Relaxed structures: Cr3C2

Hydrostatic pressure was applied to Cr3C2. The atoms and the lattice relaxed at each pressure.

Cr3C2 (Pnma), relaxed in r2SCAN:
{"group": "Pnma", "cell": {"a": 5.439, "b": 2.787, "c": 11.385}, "sites": [["C", "4c", 0.0985, 0.25, 0.703], ["C", "4c", 0.2395, 0.25, 0.452], ["Cr", "4c", 0.0132, 0.25, 0.9034], ["Cr", "4c", 0.1322, 0.75, 0.5686], ["Cr", "4c", 0.1881, 0.25, 0.2741]]}

Cr3C2 (Pnma), relaxed in PBEsol:
{"group": "Pnma", "cell": {"a": 5.423, "b": 2.761, "c": 11.351}, "sites": [["C", "4c", 0.0972, 0.25, 0.7025], ["C", "4c", 0.239, 0.25, 0.4514], ["Cr", "4c", 0.0142, 0.25, 0.9031], ["Cr", "4c", 0.1321, 0.75, 0.5684], ["Cr", "4c", 0.1865, 0.25, 0.2737]]}

Cr3C2 (Pnma), relaxed in HSE06:
{"group": "Pnma", "cell": {"a": 5.395, "b": 2.76, "c": 11.282}, "sites": [["C", "4c", 0.0886, 0.25, 0.7027], ["C", "4c", 0.2396, 0.25, 0.4526], ["Cr", "4c", 0.0114, 0.25, 0.9048], ["Cr", "4c", 0.1307, 0.75, 0.5693], ["Cr", "4c", 0.1981, 0.25, 0.2753]]}

Cr3C2 (Pnma), at 1.5 GPa, relaxed in r2SCAN:
{"group": "Pnma", "cell": {"a": 5.432, "b": 2.783, "c": 11.365}, "sites": [["C", "4c", 0.0982, 0.25, 0.703], ["C", "4c", 0.2398, 0.25, 0.452], ["Cr", "4c", 0.0127, 0.25, 0.9033], ["Cr", "4c", 0.1321, 0.75, 0.5685], ["Cr", "4c", 0.1882, 0.25, 0.2742]]}

Cr3C2 (Pnma), at 1.5 GPa, relaxed in PBEsol:
{"group": "Pnma", "cell": {"a": 5.415, "b": 2.758, "c": 11.336}, "sites": [["C", "4c", 0.0972, 0.25, 0.7024], ["C", "4c", 0.2391, 0.25, 0.4513], ["Cr", "4c", 0.014, 0.25, 0.903], ["Cr", "4c", 0.1322, 0.75, 0.5683], ["Cr", "4c", 0.1863, 0.25, 0.2737]]}

Cr3C2 (Pnma), at 1.5 GPa, relaxed in HSE06:
{"group": "Pnma", "cell": {"a": 5.388, "b": 2.757, "c": 11.266}, "sites": [["C", "4c", 0.0883, 0.25, 0.7027], ["C", "4c", 0.2397, 0.25, 0.4526], ["Cr", "4c", 0.0111, 0.25, 0.9047], ["Cr", "4c", 0.1306, 0.75, 0.5693], ["Cr", "4c", 0.198, 0.25, 0.2752]]}

Cr3C2 (Pnma), at 3 GPa, relaxed in r2SCAN:
{"group": "Pnma", "cell": {"a": 5.423, "b": 2.779, "c": 11.349}, "sites": [["C", "4c", 0.0982, 0.25, 0.7029], ["C", "4c", 0.24, 0.25, 0.4519], ["Cr", "4c", 0.0125, 0.25, 0.9031], ["Cr", "4c", 0.1321, 0.75, 0.5685], ["Cr", "4c", 0.188, 0.25, 0.2741]]}

Cr3C2 (Pnma), at 3 GPa, relaxed in PBEsol:
{"group": "Pnma", "cell": {"a": 5.406, "b": 2.754, "c": 11.32}, "sites": [["C", "4c", 0.0972, 0.25, 0.7024], ["C", "4c", 0.2393, 0.25, 0.4513], ["Cr", "4c", 0.0137, 0.25, 0.9029], ["Cr", "4c", 0.1322, 0.75, 0.5683], ["Cr", "4c", 0.1862, 0.25, 0.2736]]}

Cr3C2 (Pnma), at 3 GPa, relaxed in HSE06:
{"group": "Pnma", "cell": {"a": 5.38, "b": 2.754, "c": 11.25}, "sites": [["C", "4c", 0.0885, 0.25, 0.7026], ["C", "4c", 0.2399, 0.25, 0.4525], ["Cr", "4c", 0.0108, 0.25, 0.9045], ["Cr", "4c", 0.1307, 0.75, 0.5692], ["Cr", "4c", 0.1975, 0.25, 0.2751]]}

Cr3C2 (Pnma), at 4.5 GPa, relaxed in r2SCAN:
{"group": "Pnma", "cell": {"a": 5.415, "b": 2.776, "c": 11.333}, "sites": [["C", "4c", 0.0982, 0.25, 0.7029], ["C", "4c", 0.2401, 0.25, 0.4519], ["Cr", "4c", 0.0122, 0.25, 0.903], ["Cr", "4c", 0.1321, 0.75, 0.5684], ["Cr", "4c", 0.1878, 0.25, 0.2741]]}

Cr3C2 (Pnma), at 4.5 GPa, relaxed in PBEsol:
{"group": "Pnma", "cell": {"a": 5.398, "b": 2.751, "c": 11.304}, "sites": [["C", "4c", 0.0971, 0.25, 0.7023], ["C", "4c", 0.2395, 0.25, 0.4512], ["Cr", "4c", 0.0134, 0.25, 0.9028], ["Cr", "4c", 0.1322, 0.75, 0.5682], ["Cr", "4c", 0.1861, 0.25, 0.2736]]}

Cr3C2 (Pnma), at 4.5 GPa, relaxed in HSE06:
{"group": "Pnma", "cell": {"a": 5.372, "b": 2.751, "c": 11.236}, "sites": [["C", "4c", 0.0888, 0.25, 0.7025], ["C", "4c", 0.2401, 0.25, 0.4524], ["Cr", "4c", 0.0105, 0.25, 0.9043], ["Cr", "4c", 0.1307, 0.75, 0.5691], ["Cr", "4c", 0.197, 0.25, 0.275]]}
